Relaxed structures: CuTi2Sb3

Shear strain was applied to CuTi2Sb3 between [100] and [001]. The strain is the decrease of the right angle between them, in hundredths of a radian. Only the atoms relaxed in the strained cells.

CuTi2Sb3 (P-4m2), relaxed in r2SCAN (VASP):
{"group": "P-4m2", "cell": {"a": 3.792, "c": 8.257}, "sites": [["Cu", "1a", 0, 0, 0], ["Sb", "1b", 0.5, 0.5, 0], ["Sb", "2g", 0, 0.5, 0.6261], ["Ti", "2g", 0, 0.5, 0.2634]]}

CuTi2Sb3 (P-4m2), relaxed in PBEsol (VASP):
{"group": "P-4m2", "cell": {"a": 3.751, "c": 8.17}, "sites": [["Cu", "1a", 0, 0, 0], ["Sb", "1b", 0.5, 0.5, 0], ["Sb", "2g", 0, 0.5, 0.625], ["Ti", "2g", 0, 0.5, 0.2625]]}

CuTi2Sb3 (P-4m2), relaxed in LDA (SIESTA):
{"group": "P-4m2", "cell": {"a": 3.744, "c": 8.103}, "sites": [["Cu", "1a", 0, 0, 0], ["Sb", "1b", 0.5, 0.5, 0], ["Sb", "2g", 0, 0.5, 0.6272], ["Ti", "2g", 0, 0.5, 0.2622]]}

CuTi2Sb3 (P-4m2), +1.8% shear strain between [100] and [001], relaxed in r2SCAN (VASP):
{"group": "Pm", "cell": {"a": 3.793, "b": 3.792, "c": 8.256, "beta": 91.03}, "sites": [["Cu", "1a", 0.998, 0, 0.9994], ["Sb", "1a", 0.4989, 0, 0.6263], ["Sb", "1b", 0.0026, 0.5, 0.3741], ["Sb", "1b", 0.5, 0.5, 0.0002], ["Ti", "1a", 0.4993, 0, 0.2635], ["Ti", "1b", 0.0011, 0.5, 0.7366]]}

CuTi2Sb3 (P-4m2), +1.8% shear strain between [100] and [001], relaxed in PBEsol (VASP):
{"group": "Pm", "cell": {"a": 3.752, "b": 3.751, "c": 8.171, "beta": 91.03}, "sites": [["Cu", "1a", 0.9989, 0, 0.9997], ["Sb", "1a", 0.4986, 0, 0.6251], ["Sb", "1b", 0.002, 0.5, 0.3751], ["Sb", "1b", 0.5009, 0.5, 0.0001], ["Ti", "1a", 0.4988, 0, 0.2626], ["Ti", "1b", 0.0007, 0.5, 0.7374]]}

CuTi2Sb3 (P-4m2), +1.8% shear strain between [100] and [001], relaxed in LDA (SIESTA):
{"group": "Pm", "cell": {"a": 3.745, "b": 3.745, "c": 8.103, "beta": 91.03}, "sites": [["Cu", "1a", 0.9993, 0, 0.9998], ["Sb", "1a", 0.4982, 0, 0.6273], ["Sb", "1b", 0.0022, 0.5, 0.3728], ["Sb", "1b", 0.5012, 0.5, 0.0001], ["Ti", "1a", 0.499, 0, 0.2622], ["Ti", "1b", 0.0002, 0.5, 0.7378]]}

CuTi2Sb3 (P-4m2), +3.6% shear strain between [100] and [001], relaxed in r2SCAN (VASP):
{"group": "Pm", "cell": {"a": 3.793, "b": 3.792, "c": 8.258, "beta": 92.06}, "sites": [["Cu", "1a", 0.9958, 0, 0.9981], ["Sb", "1a", 0.4979, 0, 0.6269], ["Sb", "1b", 0.0052, 0.5, 0.3744], ["Sb", "1b", 0.5, 0.5, 0.0006], ["Ti", "1a", 0.4987, 0, 0.2636], ["Ti", "1b", 0.0024, 0.5, 0.7364]]}

CuTi2Sb3 (P-4m2), +3.6% shear strain between [100] and [001], relaxed in PBEsol (VASP):
{"group": "Pm", "cell": {"a": 3.752, "b": 3.751, "c": 8.172, "beta": 92.06}, "sites": [["Cu", "1a", 0.9977, 0, 0.9988], ["Sb", "1a", 0.4972, 0, 0.6256], ["Sb", "1b", 0.0042, 0.5, 0.3752], ["Sb", "1b", 0.5018, 0.5, 0.0004], ["Ti", "1a", 0.4977, 0, 0.2627], ["Ti", "1b", 0.0014, 0.5, 0.7372]]}

CuTi2Sb3 (P-4m2), +3.6% shear strain between [100] and [001], relaxed in LDA (SIESTA):
{"group": "Pm", "cell": {"a": 3.745, "b": 3.745, "c": 8.104, "beta": 92.06}, "sites": [["Cu", "1a", 0.9983, 0, 0.9989], ["Sb", "1a", 0.4965, 0, 0.6278], ["Sb", "1b", 0.0044, 0.5, 0.373], ["Sb", "1b", 0.5022, 0.5, 0.0004], ["Ti", "1a", 0.4979, 0, 0.2623], ["Ti", "1b", 0.0006, 0.5, 0.7376]]}

CuTi2Sb3 (P-4m2), +5.4% shear strain between [100] and [001], relaxed in r2SCAN (VASP):
{"group": "Pm", "cell": {"a": 3.794, "b": 3.792, "c": 8.259, "beta": 93.09}, "sites": [["Cu", "1a", 0.9936, 0, 0.997], ["Sb", "1a", 0.4973, 0, 0.6275], ["Sb", "1b", 0.0076, 0.5, 0.3747], ["Sb", "1b", 0.4999, 0.5, 0.0012], ["Ti", "1a", 0.4977, 0, 0.2637], ["Ti", "1b", 0.004, 0.5, 0.736]]}

CuTi2Sb3 (P-4m2), +5.4% shear strain between [100] and [001], relaxed in PBEsol (VASP):
{"group": "Pm", "cell": {"a": 3.753, "b": 3.751, "c": 8.173, "beta": 93.09}, "sites": [["Cu", "1a", 0.9964, 0, 0.9975], ["Sb", "1a", 0.496, 0, 0.6265], ["Sb", "1b", 0.0061, 0.5, 0.3753], ["Sb", "1b", 0.5027, 0.5, 0.0009], ["Ti", "1a", 0.4964, 0, 0.2629], ["Ti", "1b", 0.0023, 0.5, 0.7369]]}

CuTi2Sb3 (P-4m2), +5.4% shear strain between [100] and [001], relaxed in LDA (SIESTA):
{"group": "Pm", "cell": {"a": 3.746, "b": 3.745, "c": 8.105, "beta": 93.09}, "sites": [["Cu", "1a", 0.9973, 0, 0.9974], ["Sb", "1a", 0.495, 0, 0.6286], ["Sb", "1b", 0.0065, 0.5, 0.3732], ["Sb", "1b", 0.5034, 0.5, 0.0009], ["Ti", "1a", 0.4968, 0, 0.2625], ["Ti", "1b", 0.0011, 0.5, 0.7374]]}
